Relaxed structures from a DFT study of interstitial Pd in In2O3 (Ia-3)

They can include metastable forms and reference structures, such as a clean host or a free molecule. Learned potentials proposed many of the starting structures, and made any amorphous part.

A periodic cell (In32O48Pd, charge +2, atomic moments summing to 1.9 μB), relaxed in r2SCAN:
81
Lattice="0 0 -10.1568 0 10.1568 0 10.1568 0 0" pbc="T T T"
O 3.583 1.337 -9.195
O 6.498 3.745 -9.186
O 1.422 6.418 -9.174
O 8.691 8.774 -9.164
Pd 1.264 1.269 -8.895
O 9.206 1.405 -8.814
O 0.967 3.579 -8.824
O 3.742 4.119 -8.759
O 6.055 6.508 -8.815
O 4.128 8.714 -8.797
O 1.347 9.205 -8.76
O 6.42 0.989 -8.74
O 8.823 6.017 -8.737
In 5.076 2.554 -7.952
In 10.133 7.585 -7.937
In 7.945 0.003 -7.6
In 2.211 5.074 -7.609
In 7.251 5.093 -7.618
In 3.025 10.018 -7.487
In 5.116 7.586 -7.253
In 10.015 2.678 -7.136
O 1.339 0.967 -6.582
O 3.744 6.035 -6.51
O 6.424 9.194 -6.501
O 4.12 1.404 -6.421
O 6.035 3.654 -6.419
O 8.76 4.196 -6.437
O 0.976 6.497 -6.418
O 9.193 8.751 -6.424
O 8.714 1.366 -6.034
O 1.404 3.742 -6.043
O 6.515 6.42 -6.038
O 3.725 8.76 -5.97
In 5.114 0.001 -5.053
In 10.144 0.004 -5.073
In 2.555 2.211 -5.088
In 5.088 5.088 -5.075
In 2.545 7.251 -5.071
In 7.621 7.963 -5.075
In 7.586 2.911 -5.047
In 0.001 5.112 -5.048
O 6.509 1.348 -4.108
O 3.654 3.744 -4.128
O 8.724 6.428 -4.106
O 1.426 8.822 -4.146
O 3.745 0.976 -3.666
O 0.99 1.421 -3.743
O 9.194 3.662 -3.739
O 1.348 6.054 -3.654
O 4.125 6.515 -3.743
O 6.056 8.725 -3.735
O 6.42 4.125 -3.648
O 8.82 9.201 -3.639
In 5.093 2.545 -2.912
In 10.153 7.601 -2.929
In 2.911 5.115 -2.576
In 2.227 10.131 -2.578
In 7.234 10.153 -2.561
In 7.963 5.087 -2.541
In 0.003 2.562 -2.219
In 5.088 7.621 -2.2
O 8.775 0.999 -1.471
O 4.195 3.724 -1.403
O 1.368 4.125 -1.447
O 6.428 6.056 -1.438
O 1.002 8.688 -1.389
O 3.74 9.193 -1.411
O 6.018 1.425 -1.34
O 9.202 6.522 -1.342
O 1.403 1.343 -0.956
O 8.752 3.738 -0.969
O 3.663 6.423 -0.969
O 6.524 8.82 -0.962
In 9.909 9.905 -0.257
In 2.68 3.021 -0.146
In 7.586 2.225 -0.029
In 0.006 5.089 -0.019
In 5.11 5.113 -0.004
In 7.603 7.234 -0.01
In 2.564 7.943 -0.003
In 5.092 10.143 -0.001

A periodic cell (In32O48Pd, charge +4), relaxed in r2SCAN:
81
Lattice="0 0 -10.1568 0 10.1568 0 10.1568 0 0" pbc="T T T"
O 3.631 1.36 -9.191
O 6.48 3.774 -9.232
O 1.444 6.413 -9.185
O 8.547 8.77 -9.025
O 4.04 8.75 -8.858
O 9.184 1.443 -8.819
O 0.971 3.67 -8.816
O 3.766 4.16 -8.751
O 6.209 6.687 -8.769
O 1.303 9.232 -8.754
O 6.375 1.038 -8.749
O 8.77 6.209 -8.549
In 5.015 2.557 -7.965
In 0.255 7.647 -7.903
In 2.866 0.046 -7.635
In 7.902 0.254 -7.586
In 7.332 4.821 -7.647
In 2.212 5.03 -7.599
Pd 7.617 7.616 -7.617
In 0.062 2.52 -7.269
In 4.822 7.586 -7.331
O 6.464 9.024 -6.684
O 1.311 0.916 -6.483
O 8.859 4.039 -6.484
O 3.774 6 -6.479
O 9.025 8.545 -6.464
O 4.107 1.406 -6.418
O 6.05 3.633 -6.414
O 1.038 6.483 -6.376
O 6.688 6.463 -6.208
O 8.755 1.302 -6.002
O 1.446 3.716 -6.043
O 3.633 8.82 -6.049
In 5.003 0.003 -5.052
In 2.528 2.179 -5.057
In 5.053 5.002 -5.074
In 0.003 0.025 -5.003
In 7.635 2.864 -5.031
In 0.033 5.045 -5.045
In 2.557 7.269 -5.016
In 7.586 7.902 -4.822
O 6.482 1.311 -4.16
O 3.644 3.719 -4.112
O 1.406 8.815 -4.106
O 8.75 6.375 -4.04
O 4.162 6.482 -3.766
O 6 8.754 -3.774
O 0.966 1.431 -3.719
O 9.191 3.632 -3.717
O 6.418 4.106 -3.671
O 3.719 0.966 -3.645
O 1.361 6.043 -3.632
O 8.819 9.184 -3.633
In 5.057 2.528 -2.897
In 0.047 7.598 -2.865
In 7.269 0.061 -2.556
In 2.18 0.02 -2.527
In 7.966 5.015 -2.521
In 2.897 5.056 -2.55
In 0.02 2.548 -2.181
In 5.031 7.635 -2.212
O 8.816 0.971 -1.406
O 6.043 1.444 -1.361
O 4.112 3.645 -1.358
O 1.358 4.11 -1.433
O 6.415 6.049 -1.444
O 3.717 9.19 -1.445
O 9.235 6.479 -1.303
O 0.916 8.751 -1.311
O 1.433 1.357 -0.965
O 3.672 6.418 -0.971
O 6.485 8.858 -1.037
O 8.752 3.765 -0.918
In 7.648 7.33 -0.255
In 5.074 5.051 -0.074
In 2.52 7.965 -0.061
In 5.045 0.032 -0.032
In 0.025 0.074 -0.003
In 7.599 2.212 -0.046
In 2.549 2.896 -0.021
In 0.074 5.073 -0.025

A periodic cell (In32O48Pd), relaxed in r2SCAN:
81
Lattice="0 0 -10.1568 0 10.1568 0 10.1568 0 0" pbc="T T T"
In 2.544 2.89 -10.155
O 8.751 8.79 -9.254
O 3.726 1.367 -9.248
O 6.498 3.74 -9.207
O 1.44 6.392 -9.24
O 4.161 8.706 -8.851
O 1.421 9.216 -8.853
O 9.169 1.437 -8.844
O 0.958 3.668 -8.839
O 8.771 5.966 -8.813
O 6.037 6.502 -8.826
O 6.442 0.947 -8.738
O 3.736 4.111 -8.735
In 10.118 7.455 -8.083
In 5.111 2.548 -7.987
In 3.041 0.011 -7.699
In 2.194 5.064 -7.618
In 7.242 5.091 -7.627
In 7.966 10.111 -7.621
In 10.108 2.587 -7.301
In 5.079 7.616 -7.27
O 1.548 1.223 -6.791
Pd 0.453 9.656 -6.785
O 8.785 4.144 -6.514
O 3.704 6.08 -6.519
O 0.952 6.465 -6.458
O 8.969 8.398 -6.526
O 6.402 9.195 -6.488
O 4.199 1.437 -6.429
O 6.01 3.69 -6.435
O 3.666 8.84 -6.059
O 8.663 1.395 -6.027
O 1.398 3.758 -6.035
O 6.461 6.405 -6.045
In 5.09 0.014 -5.077
In 2.576 2.217 -5.14
In 7.556 2.938 -5.088
In 5.022 5.103 -5.096
In 10.135 5.087 -5.086
In 2.468 7.348 -5.12
In 7.551 7.909 -5.038
In 9.896 0.234 -4.585
O 6.508 1.354 -4.084
O 3.643 3.749 -4.127
O 8.713 6.401 -4.092
O 1.388 8.86 -4.027
O 4.063 6.537 -3.767
O 3.738 0.991 -3.676
O 1.044 1.555 -3.692
O 9.162 3.643 -3.746
O 6.379 4.138 -3.663
O 1.329 6.055 -3.682
O 6.005 8.74 -3.731
O 8.704 9.101 -3.526
In 5.061 2.559 -2.887
In 0.014 7.585 -2.864
In 2.873 5.093 -2.572
In 2.234 0.02 -2.518
In 7.197 0.01 -2.495
In 7.939 5.073 -2.548
In 0.003 2.599 -2.164
In 5.054 7.606 -2.215
O 8.823 0.981 -1.481
O 4.095 3.668 -1.357
O 1.351 4.132 -1.436
O 6.4 6.044 -1.443
O 3.759 9.197 -1.432
O 6.038 1.452 -1.332
O 9.181 6.487 -1.35
O 0.973 8.735 -1.349
O 1.425 1.363 -0.972
O 8.71 3.74 -0.982
O 3.65 6.414 -0.992
O 6.486 8.801 -0.973
In -0.001 0.008 -0.03
In 7.618 2.199 -0.003
In -0.001 5.058 -0.038
In 5.065 5.079 -0.011
In 7.599 7.258 -0.031
In 2.556 7.954 -0.036
In 5.106 10.15 -0.012

A periodic cell (In32O48Pd, charge +1, atomic moments summing to 1 μB), relaxed in r2SCAN:
81
Lattice="0 0 -10.1568 0 10.1568 0 10.1568 0 0" pbc="T T T"
In 2.559 7.959 -10.152
In 5.076 10.15 -10.155
O 3.609 1.345 -9.201
O 6.497 3.751 -9.193
O 1.421 6.43 -9.179
O 8.712 8.801 -9.19
Pd 1.223 1.375 -8.888
O 9.162 1.436 -8.798
O 0.939 3.633 -8.812
O 3.729 4.117 -8.779
O 6.053 6.514 -8.817
O 4.11 8.731 -8.789
O 6.413 0.984 -8.741
O 8.816 6.042 -8.733
O 1.334 9.217 -8.746
In 5.066 2.552 -7.968
In 10.145 7.611 -7.949
In 7.95 0.003 -7.612
In 2.197 5.068 -7.625
In 7.264 5.085 -7.622
In 2.959 10.066 -7.493
In 5.1 7.597 -7.261
In 10.07 2.608 -7.076
O 8.777 4.163 -6.451
O 3.739 6.03 -6.519
O 6.425 9.186 -6.508
O 1.373 0.894 -6.38
O 4.133 1.415 -6.424
O 6.038 3.654 -6.429
O 0.972 6.499 -6.425
O 9.179 8.736 -6.421
O 8.696 1.338 -6.015
O 1.426 3.747 -6.03
O 6.508 6.415 -6.045
O 3.712 8.769 -5.987
In 5.115 0.003 -5.073
In 2.551 2.188 -5.062
In 7.589 2.904 -5.055
In 5.08 5.078 -5.086
In 10.156 5.105 -5.062
In 2.543 7.251 -5.082
In 7.616 7.955 -5.076
In 10.135 10.134 -5.04
O 6.516 1.342 -4.104
O 3.657 3.736 -4.124
O 8.724 6.42 -4.107
O 1.425 8.787 -4.117
O 0.957 1.425 -3.762
O 3.767 0.964 -3.668
O 9.188 3.664 -3.744
O 6.418 4.123 -3.655
O 1.35 6.039 -3.664
O 4.126 6.511 -3.75
O 6.055 8.726 -3.739
O 8.813 9.172 -3.622
In 5.096 2.539 -2.91
In 0.003 7.584 -2.908
In 2.911 5.113 -2.573
In 2.231 10.128 -2.597
In 7.961 5.079 -2.539
In 7.243 10.151 -2.548
In 0.022 2.558 -2.231
In 5.085 7.623 -2.201
O 8.784 0.998 -1.466
O 4.194 3.724 -1.406
O 1.362 4.152 -1.444
O 6.428 6.059 -1.437
O 1.003 8.672 -1.377
O 3.746 9.184 -1.419
O 6.026 1.427 -1.339
O 9.191 6.51 -1.34
O 1.483 1.35 -1.134
O 8.752 3.735 -0.977
O 3.661 6.428 -0.97
O 6.512 8.821 -0.96
In 2.66 2.979 -0.176
In 9.997 9.977 -0.235
In 7.598 2.221 -0.018
In -0.001 5.087 -0.008
In 5.101 5.114 -0.004
In 7.609 7.255 -0.008

A periodic cell (In32O48Pd, charge +3, atomic moments summing to 0.9 μB), relaxed in r2SCAN:
81
Lattice="0 0 -10.1568 0 10.1568 0 10.1568 0 0" pbc="T T T"
In 5.08 10.127 -10.145
O 3.389 1.317 -9.161
O 6.493 3.744 -9.178
O 1.42 6.427 -9.161
O 8.702 8.767 -9.166
Pd 1.244 1.276 -8.927
O 9.34 1.344 -8.814
O 0.996 3.423 -8.85
O 3.735 4.099 -8.775
O 6.06 6.512 -8.812
O 4.097 8.734 -8.777
O 1.329 9.336 -8.8
O 6.427 1.005 -8.745
O 8.836 5.998 -8.742
In 5.075 2.576 -7.927
In 10.114 7.574 -7.928
In 2.238 5.075 -7.601
In 7.257 5.095 -7.611
In 7.95 10.137 -7.597
In 3 10.013 -7.432
In 5.122 7.59 -7.249
In 10.036 2.659 -7.079
O 1.339 0.963 -6.544
O 3.758 6.036 -6.511
O 6.426 9.197 -6.503
O 4.128 1.408 -6.428
O 6.042 3.664 -6.409
O 8.772 4.186 -6.444
O 0.989 6.499 -6.429
O 9.198 8.747 -6.418
O 1.422 3.754 -6.057
O 8.699 1.355 -6.047
O 6.523 6.424 -6.039
O 3.738 8.757 -5.953
In 10.132 0.001 -5.051
In 2.564 2.221 -5.075
In 0.002 5.119 -5.055
In 5.1 5.1 -5.064
In 2.552 7.247 -5.068
In 7.619 7.962 -5.065
In 5.126 0.006 -5.05
In 7.586 2.913 -5.043
O 6.515 1.35 -4.097
O 3.658 3.753 -4.128
O 8.729 6.43 -4.11
O 1.425 8.82 -4.149
O 3.751 0.981 -3.672
O 0.988 1.426 -3.744
O 9.196 3.667 -3.746
O 1.352 6.05 -3.664
O 4.128 6.522 -3.739
O 6.057 8.727 -3.731
O 6.426 4.126 -3.645
O 8.82 9.201 -3.618
In 5.096 2.551 -2.921
In 0.002 7.59 -2.937
In 2.917 5.129 -2.581
In 2.237 10.123 -2.598
In 7.215 10.149 -2.555
In 7.963 5.095 -2.547
In 10.152 2.572 -2.231
In 5.092 7.622 -2.198
O 8.745 1.016 -1.462
O 4.211 3.741 -1.414
O 1.365 4.142 -1.446
O 6.431 6.059 -1.438
O 1.014 8.675 -1.395
O 3.742 9.201 -1.405
O 5.975 1.421 -1.321
O 9.205 6.524 -1.344
O 1.394 1.347 -0.998
O 8.755 3.739 -0.963
O 3.663 6.428 -0.961
O 6.521 8.822 -0.945
In 9.883 9.877 -0.319
In 2.694 3.025 -0.203
In 7.56 2.242 -0.054
In 0.007 5.09 -0.031
In 5.115 5.122 -0.004
In 7.603 7.224 -0.013
In 2.568 7.952 -0.012

A periodic cell (In32O48Pd, charge +4), relaxed in r2SCAN:
81
Lattice="0 0 -10.1568 0 10.1568 0 10.1568 0 0" pbc="T T T"
In 10.107 0.02 -10.128
In 4.975 5.099 -10.126
In 7.534 7.33 -10.083
In 2.508 8.054 -10.109
In 5.005 10.149 -10.121
O 3.612 1.341 -9.141
O 6.689 3.817 -9.072
O 1.349 6.509 -9.119
O 8.678 8.887 -9.12
In 8.917 3.99 -8.873
O 9.123 1.676 -8.78
O 0.864 3.765 -8.808
O 4.093 8.721 -8.776
O 6.37 1.027 -8.723
O 3.669 4.095 -8.713
O 1.29 9.257 -8.679
O 8.554 6.11 -8.569
O 5.906 6.392 -8.642
In 5.009 2.547 -7.922
In 10.101 7.704 -7.871
In 7.883 0.059 -7.55
In 2.157 5.119 -7.555
In 2.89 10.151 -7.567
Pd 7.013 5.194 -7.492
In 4.987 7.675 -7.176
In 0.16 2.343 -7.089
O 8.611 4.16 -6.622
O 5.944 3.849 -6.472
O 6.365 9.207 -6.462
O 1.4 0.882 -6.371
O 4.112 1.475 -6.364
O 3.674 6.085 -6.442
O 0.892 6.503 -6.382
O 9.141 8.814 -6.369
O 8.728 1.395 -6.008
O 1.334 3.733 -6.01
O 6.525 6.442 -6.021
O 3.603 8.846 -5.983
In 5.026 0.009 -5.016
In 10.119 0.006 -4.987
In 2.534 2.199 -4.996
In 7.56 2.914 -5.05
In 10.091 5.121 -5.026
In 5.008 5.159 -5.01
In 2.466 7.313 -5.025
In 7.602 8.021 -5.042
O 6.468 1.373 -4.108
O 3.635 3.764 -4.113
O 8.676 6.454 -4.069
O 1.385 8.839 -4.053
O 0.93 1.45 -3.701
O 9.108 3.7 -3.701
O 6.368 4.149 -3.652
O 4.071 6.562 -3.701
O 6.007 8.721 -3.707
O 3.7 0.985 -3.6
O 1.279 6.06 -3.568
O 8.766 9.225 -3.612
In 5.031 2.555 -2.894
In 10.102 7.692 -2.885
In 2.925 5.095 -2.575
In 2.156 0.016 -2.497
In 7.87 5.14 -2.516
In 7.202 10.136 -2.542
In 10.101 2.524 -2.199
In 5.016 7.651 -2.145
O 1.403 4.033 -1.513
O 8.747 0.979 -1.406
O 5.926 1.378 -1.371
O 3.686 9.205 -1.385
O 4.123 3.662 -1.306
O 6.359 6.066 -1.311
O 9.102 6.582 -1.306
O 0.905 8.73 -1.287
O 1.345 1.356 -0.92
O 8.755 3.796 -0.856
O 3.535 6.422 -0.917
O 6.447 8.83 -0.908
In 0.438 5.463 -0.467
In 7.439 2.059 -0.133
In 2.537 2.845 -0.011

A periodic cell (In32O48Pd, charge +3, atomic moments summing to 1 μB), relaxed in r2SCAN:
81
Lattice="0 0 -10.1568 0 10.1568 0 10.1568 0 0" pbc="T T T"
O 8.755 8.814 -9.264
O 3.594 1.31 -9.226
O 1.434 6.423 -9.219
O 6.609 3.656 -9.074
O 1.003 3.658 -8.865
O 6.39 0.974 -8.77
O 9.029 1.539 -8.8
O 3.753 4.125 -8.782
O 8.844 6.082 -8.769
O 6.052 6.494 -8.836
O 4.084 8.714 -8.847
O 1.304 9.223 -8.779
In 4.865 2.519 -7.984
In 0.045 7.622 -7.994
In 2.207 5.109 -7.658
In 7.885 9.927 -7.709
Pd 7.611 2.529 -7.645
In 7.334 5.288 -7.583
In 2.857 10.105 -7.636
In 0.198 2.539 -7.309
In 5.018 7.592 -7.299
O 1.311 0.933 -6.512
O 6.191 3.519 -6.489
O 8.828 4.079 -6.523
O 3.759 5.991 -6.513
O 9.168 8.721 -6.458
O 6.375 9.133 -6.522
O 4.061 1.4 -6.427
O 0.98 6.5 -6.447
O 8.61 1.399 -6.215
O 1.469 3.746 -6.067
O 3.63 8.793 -6.074
O 6.465 6.4 -6.029
In 2.523 2.179 -5.06
In 0.055 5.091 -5.082
In 2.549 7.257 -5.084
In 7.595 7.949 -5.073
In 0.012 10.093 -5.115
In 5.046 10.126 -5.088
In 5.071 5.086 -5.05
In 7.673 2.865 -4.869
O 8.737 6.408 -4.165
O 6.497 1.311 -4.115
O 3.668 3.726 -4.137
O 1.419 8.796 -4.147
O 0.914 1.402 -3.79
O 6.029 8.709 -3.758
O 3.711 0.955 -3.676
O 9.239 3.689 -3.74
O 6.412 4.108 -3.658
O 1.354 6.044 -3.669
O 4.111 6.494 -3.749
O 8.807 9.19 -3.708
In 5.035 2.516 -2.914
In 0.005 7.606 -2.924
In 2.89 5.084 -2.557
In 7.968 5.122 -2.566
In 2.172 10.13 -2.58
In 7.252 10.095 -2.571
In 0.029 2.541 -2.222
In 5.057 7.608 -2.212
O 8.809 0.949 -1.476
O 1.352 4.103 -1.459
O 3.71 9.172 -1.468
O 5.984 1.371 -1.394
O 6.412 6.023 -1.428
O 9.191 6.506 -1.377
O 0.952 8.718 -1.387
O 4.148 3.654 -1.346
O 1.394 1.329 -0.998
O 8.725 3.747 -1.02
O 3.643 6.418 -0.991
O 6.484 8.806 -0.974
In 7.552 2.192 -0.263
In 2.539 2.877 -0.075
In 7.624 7.266 -0.062
In 2.516 7.958 -0.053
In 5.011 10.123 -0.054
In 10.149 10.125 -0.087
In 0.018 5.09 -0.048
In 5.05 5.122 -0.023

A periodic cell (In64O96Pd, charge +2, atomic moments summing to 1.9 μB), relaxed in r2SCAN:
161
Lattice="-10.1568 -10.1568 0 -10.1568 0 -10.1568 0 -10.1568 -10.1568" pbc="T T T"
O -11.627 -11.54 -19.325
Pd -19.055 -19.053 -19.053
O -14.268 -13.816 -18.967
O -16.585 -16.206 -18.918
In -13.047 -15.247 -17.769
In -12.374 -10.16 -17.758
In -15.246 -12.702 -17.436
In -10.304 -7.49 -17.299
O -16.58 -14.285 -16.671
O -13.9 -11.133 -16.664
O -8.823 -9.207 -16.737
O -16.206 -18.919 -16.585
O -14.284 -16.671 -16.58
O -11.132 -11.568 -16.59
O -18.919 -16.585 -16.205
O -13.819 -13.899 -16.211
O -11.604 -8.796 -16.194
In -12.701 -17.436 -15.246
In -15.235 -15.236 -15.235
In -17.769 -13.048 -15.247
In -12.711 -12.363 -15.235
In -10.175 -10.167 -15.234
In -7.616 -7.963 -15.244
In -10.159 -5.055 -15.205
O -13.815 -18.968 -14.268
O -16.67 -16.58 -14.285
O -11.586 -13.897 -14.277
O -8.738 -11.499 -14.293
O -13.817 -8.83 -14.272
O -11.132 -16.664 -13.901
O -16.211 -13.82 -13.899
O -14.277 -11.586 -13.897
O -9.191 -8.737 -13.937
O -11.129 -6.509 -13.899
O -13.898 -16.212 -13.819
O -18.967 -14.268 -13.815
O -8.83 -14.273 -13.816
O -11.51 -11.131 -13.822
O -6.423 -9.192 -13.826
In -15.247 -17.77 -13.047
In -10.166 -12.697 -13.048
In -17.436 -15.247 -12.701
In -12.362 -15.235 -12.711
In -13.048 -10.167 -12.696
In -7.962 -10.167 -12.709
In -2.926 -10.166 -12.724
In -12.357 -5.087 -12.692
In -10.16 -17.759 -12.374
In -15.234 -12.712 -12.363
In -5.087 -12.693 -12.357
In -10.163 -7.626 -12.363
O -11.54 -19.325 -11.627
O -8.795 -16.196 -11.603
O -13.896 -14.278 -11.586
O -16.589 -11.134 -11.569
O -6.419 -11.131 -11.59
O -11.511 -9.19 -11.59
O -8.825 -6.052 -11.591
O -11.13 -13.823 -11.51
O -19.324 -11.629 -11.541
O -9.189 -11.59 -11.511
O -14.293 -8.739 -11.498
O -4.122 -8.736 -11.506
O -6.057 -6.51 -11.508
O -11.123 -3.638 -11.496
O -11.568 -16.591 -11.133
O -16.663 -13.902 -11.132
O -6.509 -13.9 -11.129
O -13.821 -11.511 -11.131
O -3.638 -11.496 -11.124
O -8.742 -8.826 -11.148
O -11.59 -6.42 -11.13
In -7.49 -17.301 -10.303
In -10.166 -15.235 -10.174
In -5.055 -15.206 -10.158
In -12.696 -13.049 -10.166
In -17.757 -12.375 -10.16
In -7.626 -12.364 -10.163
In -15.234 -10.175 -10.166
In -10.167 -10.168 -10.167
In -5.084 -10.165 -10.16
In -12.71 -7.962 -10.167
In -2.57 -7.943 -10.182
In -7.627 -7.287 -10.167
In -10.159 -5.084 -10.164
In -5.088 -5.09 -10.169
In -12.725 -2.926 -10.166
O -8.736 -13.938 -9.191
O -11.59 -11.512 -9.189
O -16.736 -8.823 -9.207
O -6.504 -8.825 -9.194
O -13.826 -6.423 -9.192
O -3.66 -6.423 -9.194
O -8.747 -3.71 -9.18
O -9.208 -16.738 -8.823
O -14.273 -13.817 -8.83
O -16.194 -11.604 -8.796
O -6.051 -11.591 -8.826
O -0.953 -8.756 -8.81
O -11.149 -8.744 -8.825
O -9.194 -6.504 -8.825
O -8.812 -0.952 -8.757
O -11.499 -14.294 -8.738
O -8.825 -11.149 -8.742
O -13.937 -9.191 -8.736
O -3.71 -9.18 -8.747
O -6.427 -6.054 -8.745
O -11.506 -4.122 -8.736
In -10.167 -12.71 -7.962
In -15.243 -7.616 -7.962
In -5.093 -7.624 -7.965
In -10.183 -2.57 -7.942
In -7.962 -15.245 -7.616
In -12.363 -10.164 -7.626
In -7.287 -10.168 -7.627
In -7.966 -5.093 -7.624
In -2.915 -5.072 -7.633
In -17.3 -10.303 -7.491
In -10.167 -7.627 -7.288
In -5.049 -2.583 -7.26
O -13.899 -11.13 -6.509
O -8.825 -9.195 -6.504
O -11.508 -6.058 -6.509
O -6.429 -4.122 -6.51
O -9.192 -13.827 -6.423
O -11.13 -11.591 -6.419
O -6.054 -8.746 -6.427
O -4.122 -6.51 -6.429
O -1.403 -5.97 -6.442
O -9.195 -3.66 -6.423
O -6.509 -11.509 -6.057
O -11.591 -8.826 -6.051
O -8.745 -6.428 -6.054
O -3.652 -3.751 -6.043
O -6.443 -1.403 -5.971
In -12.692 -12.357 -5.086
In -15.206 -10.159 -5.055
In -10.164 -10.16 -5.084
In -5.089 -10.17 -5.088
In -7.624 -7.966 -5.093
In -10.169 -5.089 -5.089
In -5.089 -5.089 -5.088
In -7.634 -2.915 -5.071
In -2.583 -7.26 -5.048
O -8.736 -11.507 -4.122
O -6.511 -6.43 -4.122
O -1.442 -3.743 -4.104
O -6.043 -3.652 -3.75
O -6.423 -9.195 -3.66
O -9.18 -8.748 -3.71
O -3.75 -6.043 -3.651
O -4.104 -1.442 -3.743
O -11.496 -11.124 -3.638
In -10.166 -12.725 -2.926
In -5.072 -7.634 -2.914
In -7.942 -10.184 -2.57
In -7.26 -5.049 -2.582
O -5.97 -6.443 -1.402
O -3.742 -4.104 -1.441
O -8.757 -8.813 -0.951
In -0.251 -0.254 -0.253

A periodic cell (In64O96Pd, charge +4), relaxed in r2SCAN:
161
Lattice="-10.1568 -10.1568 0 -10.1568 0 -10.1568 0 -10.1568 -10.1568" pbc="T T T"
O -11.761 -11.55 -19.175
O -16.543 -16.156 -18.898
O -14.098 -13.63 -18.919
Pd -12.696 -12.696 -17.774
In -12.398 -9.899 -17.736
In -15.494 -12.734 -17.476
In -10.113 -7.605 -17.419
O -13.841 -11.294 -16.84
O -8.852 -9.239 -16.651
O -16.221 -18.878 -16.572
O -14.276 -16.671 -16.579
O -16.551 -14.324 -16.636
O -11.296 -11.762 -16.629
O -13.631 -13.841 -16.374
O -18.865 -16.592 -16.197
O -11.559 -8.842 -16.146
In -12.669 -17.467 -15.205
In -15.267 -15.31 -15.224
In -17.788 -13.05 -15.191
In -10.147 -10.125 -15.159
In -7.615 -7.982 -15.221
In -10.145 -5.09 -15.223
In -12.736 -12.4 -14.977
O -13.821 -18.968 -14.267
O -16.666 -16.595 -14.256
O -8.764 -11.505 -14.277
O -13.819 -8.849 -14.314
O -11.572 -13.93 -14.226
O -11.129 -16.664 -13.89
O -16.155 -13.819 -13.929
O -14.325 -11.557 -13.92
O -9.178 -8.725 -13.876
O -11.118 -6.527 -13.879
O -13.886 -16.193 -13.843
O -18.958 -14.272 -13.786
O -8.811 -14.263 -13.807
O -11.502 -11.117 -13.799
O -6.417 -9.204 -13.811
In -15.241 -17.788 -13.034
In -10.125 -12.723 -13.003
In -12.358 -15.255 -12.664
In -17.411 -15.25 -12.693
In -7.956 -10.15 -12.682
In -13.052 -10.112 -12.681
In -2.877 -10.137 -12.729
In -12.34 -5.121 -12.709
In -10.15 -17.762 -12.358
In -5.111 -12.67 -12.388
In -15.25 -12.704 -12.336
In -10.143 -7.621 -12.332
O -11.505 -19.357 -11.55
O -8.82 -16.189 -11.581
O -13.897 -14.254 -11.591
O -16.589 -11.119 -11.606
O -6.424 -11.129 -11.584
O -11.494 -9.171 -11.592
O -8.797 -6.058 -11.589
O -11.132 -13.809 -11.483
O -19.391 -11.573 -11.465
O -9.19 -11.57 -11.501
O -14.275 -8.707 -11.51
O -4.107 -8.729 -11.501
O -6.031 -6.502 -11.495
O -11.067 -3.676 -11.471
O -13.821 -11.484 -11.16
O -3.663 -11.463 -11.167
O -11.571 -16.582 -11.126
O -16.672 -13.9 -11.142
O -6.473 -13.888 -11.114
O -8.734 -8.818 -11.109
O -11.574 -6.384 -11.075
In -12.659 -2.836 -10.414
In -10.124 -20.239 -10.17
In -7.622 -17.412 -10.171
In -15.224 -15.227 -10.156
In -12.697 -13.025 -10.152
In -7.651 -12.358 -10.176
In -17.759 -12.341 -10.202
In -15.246 -10.146 -10.167
In -5.098 -10.137 -10.176
In -12.689 -7.978 -10.171
In -2.565 -7.927 -10.187
In -7.604 -7.279 -10.163
In -10.081 -5.089 -10.189
In -10.159 -15.227 -10.149
In -10.165 -10.158 -10.146
O -8.723 -13.898 -9.175
O -11.594 -11.488 -9.185
O -16.685 -8.803 -9.196
O -6.505 -8.811 -9.184
O -13.836 -6.394 -9.246
O -3.649 -6.404 -9.18
O -8.721 -3.734 -9.196
O -6.088 -11.573 -8.851
O -9.173 -16.673 -8.82
O -14.264 -13.797 -8.826
O -16.237 -11.572 -8.831
O -11.139 -8.724 -8.818
O -0.958 -8.722 -8.814
O -9.2 -6.471 -8.808
O -8.841 -0.911 -8.757
O -11.486 -14.266 -8.718
O -8.83 -11.133 -8.727
O -13.909 -9.153 -8.742
O -3.772 -9.146 -8.74
O -6.424 -6.046 -8.744
O -11.551 -3.94 -8.551
In -15.28 -7.633 -7.973
In -5.098 -7.583 -7.954
In -10.161 -12.699 -7.945
In -9.899 -2.499 -7.914
In -12.993 -5.336 -7.658
In -7.979 -15.251 -7.625
In -12.368 -10.162 -7.619
In -17.415 -10.142 -7.61
In -7.308 -10.125 -7.644
In -7.926 -5.11 -7.59
In -2.867 -5.073 -7.614
In -10.137 -7.65 -7.28
In -5.075 -2.538 -7.289
O -13.905 -11.128 -6.517
O -8.81 -9.188 -6.492
O -11.463 -6.088 -6.494
O -1.327 -6.082 -6.491
O -6.405 -4.104 -6.506
O -9.154 -13.822 -6.404
O -11.126 -11.595 -6.408
O -6.035 -8.763 -6.426
O -4.098 -6.511 -6.415
O -9.149 -3.663 -6.383
O -11.585 -8.832 -6.053
O -8.729 -6.425 -6.051
O -6.513 -1.339 -6.061
O -6.514 -11.499 -6.037
O -3.641 -3.748 -6.047
In -12.693 -12.368 -5.083
In -10.165 -10.164 -5.08
In -7.631 -7.955 -5.071
In -2.547 -7.256 -5.062
In -10.135 -5.101 -5.057
In -5.071 -5.077 -5.086
In -7.586 -2.877 -5.059
In -5.078 -0.011 -5.086
In -5.154 -10.144 -5.045
O -8.718 -11.492 -4.094
O -6.502 -6.416 -4.125
O -1.413 -3.751 -4.074
O -4.102 -1.428 -3.752
O -9.203 -8.732 -3.74
O -6.048 -3.665 -3.733
O -11.493 -11.137 -3.645
O -6.437 -9.174 -3.645
O -3.742 -6.062 -3.64
In -10.141 -12.687 -2.9
In -5.092 -7.613 -2.901
In -7.281 -5.086 -2.553
In -7.98 -10.143 -2.543
O -6.061 -6.511 -1.359
O -3.736 -4.119 -1.436
O -8.725 -8.798 -0.982
In -5.092 -5.112 -0.075
